Tetragonal Pb7SnSe8 from first principles

Pb7SnSe8 was modelled from Pb7SnS8 (P4/mmm; itself made from PbS by substitution) by replacing S by Se.

Structure relaxed by r2SCAN in our DFT code. Also run on that structure: the hybrid HSE06 (our DFT code). Relaxed separately: PBEsol (our DFT code).

Computing times, on virtual CPUs of a shared AMD EPYC server
Method | k-points | One run
r2SCAN (our DFT code) | 4×4×2 | 1.9 min on 1 CPU
r2SCAN (VASP) | 4×4×2 | not given
PBEsol (our DFT code) | 4×4×2 | 37 s on 1 CPU
v2-sregTM (VASP) | 4×4×2 | not given
mBJ (VASP) | 4×4×2 | not given
HSE06 (our DFT code) | 2×2×1 | 35 s on 2 CPUs
r2SCAN0 (our DFT code) | 2×2×1 | 49 s on 2 CPUs
One run is the wall time to compute the 16-atom cell from scratch, at fixed geometry with those k-points, plus any analysis of its bands, orbitals and charges, which differs between methods.

Spin-orbit coupling is left out of the properties listed below, though the crystal holds Pb. A review of the runs doubts the band gap from r2SCAN0 (our DFT code), as the k-mesh, or the interpolation on it, may be too coarse.

Property | Method and value
Band gap (eV) | r2SCAN gives 0.14, HSE06 gives 0.34, PBEsol gives 0.00
Formation energy (eV/atom) | r2SCAN gives −0.639, PBEsol gives −0.519
Volume per atom (Å³) | r2SCAN gives 29.26, PBEsol gives 28.17
Bulk modulus (GPa) | PBEsol gives 54
Shear modulus (GPa) | PBEsol gives 30
Debye temperature from elasticity (K) | PBEsol gives 209

The r2SCAN gap is so narrow that the bands may be crossed or inverted. r2SCAN0 typically makes a semiconductor's gap 0.7 eV too wide. The hybrid r2SCAN0 in our DFT code disagrees on the band gap, giving 1.16 eV.

The measured band gap is 0.025 eV at 4 K (Krizman et al., 2018; on samples of about this composition whose sites are disordered), while HSE06 gives 0.34 eV.

The polar vibrations of monochalcogenides of Ge, Sn or Pb are sensitive to the pseudopotential, the basis and, with a narrow gap or none, the k-mesh. Under one functional, two programs can differ on them by tens of cm⁻¹, and even on whether the cell is stable, so a difference between methods needn't come from the functional. At 0 K, PBEsol finds it unstable, with imaginary vibration at the zone centre (down to 27i cm⁻¹).

The crystal is tetragonal, P4/mmm (No. 123), with a = 6.163 Å, c = 12.326 Å. Its sites are Se 2h (1/2, 1/2, 0.2500), 2g (0, 0, 0.2460), 2e (0, 1/2, 1/2), 2f (0, 1/2, 0); Sn 1a (0, 0, 0); Pb 1c (1/2, 1/2, 0), 4i (0, 1/2, 0.2491), 1b (0, 0, 1/2), 1d (1/2, 1/2, 1/2).